Relaxed structures: Sc3YAl2N6

The amount of O in Sc3YAl2N6 was varied, by putting it in place of one N atom (site 3 of 6) in cells of 24 and 12 atoms. In each cell the atoms and the lattice relaxed.

O substituting for N (site 3 of 6) in Sc3YAl2N6 (Pmm2), 8.33% O, relaxed in r2SCAN (VASP):
24
Lattice="-3.0995 4.5483 0 -3.0995 -4.5483 0 3.0995 0 9.3759" pbc="T T T"
Al -3.099 -0.009 0.047
Al 0 0.009 0.047
N -3.099 -2.274 0.133
N -3.099 2.274 0.133
N -4.649 0 1.473
N -1.55 0 1.473
Sc -1.536 -2.274 1.577
Sc -1.564 2.274 1.577
Sc -3.099 0.047 3.115
Sc 0 -0.047 3.115
O -3.099 -2.274 3.23
N -3.099 2.274 3.256
N -4.649 0 4.646
N -1.55 0 4.646
Al -1.501 -2.274 4.71
Al -1.598 2.274 4.71
N 0 -2.274 6.028
N 0 2.274 5.961
Sc -3.099 -0.008 6.183
Sc 0 0.008 6.183
Y -1.553 -2.274 7.815
Y -1.547 2.274 7.815
N -1.55 0 7.944
N 1.55 0 7.944

O substituting for N (site 3 of 6) in Sc3YAl2N6 (Pmm2), 8.33% O, relaxed in PBEsol (VASP):
24
Lattice="-3.0888 4.5212 0 -3.0888 -4.5212 0 3.0888 0 9.3184" pbc="T T T"
Al -3.089 -0.008 0.044
Al 0 0.008 0.044
N -3.089 -2.261 0.133
N -3.089 2.261 0.133
N -4.633 0 1.474
N -1.544 0 1.474
Sc -1.531 -2.261 1.572
Sc -1.558 2.261 1.572
Sc -3.089 0.047 3.093
Sc 0 -0.047 3.093
O -3.089 -2.261 3.208
N -3.089 2.261 3.224
N -4.633 0 4.617
N -1.544 0 4.617
Al -1.501 -2.261 4.679
Al -1.588 2.261 4.679
N 0 2.261 5.939
N 0 -2.261 6.002
Sc -3.089 -0.005 6.149
Sc 0 0.005 6.149
Y -1.548 -2.261 7.766
Y -1.541 2.261 7.766
N -1.544 0 7.879
N 1.544 0 7.879

O substituting for N (site 3 of 6) in Sc3YAl2N6 (Pmm2), 16.7% O, relaxed in r2SCAN (VASP):
12
Lattice="3.0948 0 0 0 4.527 0 0 0 9.4129" pbc="T T T"
Al 0 0 0.035
N 0 2.263 0.138
N 1.547 0 1.48
Sc 1.547 2.263 1.546
Sc 0 0 3.119
O 0 2.263 3.269
N 1.547 0 4.64
Al 1.547 2.263 4.784
N 0 2.263 5.989
Sc 0 0 6.216
Y 1.547 2.263 7.853
N 1.547 0 7.993

O substituting for N (site 3 of 6) in Sc3YAl2N6 (Pmm2), 16.7% O, relaxed in PBEsol (VASP):
12
Lattice="3.0842 0 0 0 4.5004 0 0 0 9.3557" pbc="T T T"
Al 0 0 0.032
N 0 2.25 0.138
N 1.542 0 1.48
Sc 1.542 2.25 1.542
Sc 0 0 3.099
O 0 2.25 3.243
N 1.542 0 4.613
Al 1.542 2.25 4.753
N 0 2.25 5.966
Sc 0 0 6.183
Y 1.542 2.25 7.803
N 1.542 0 7.927
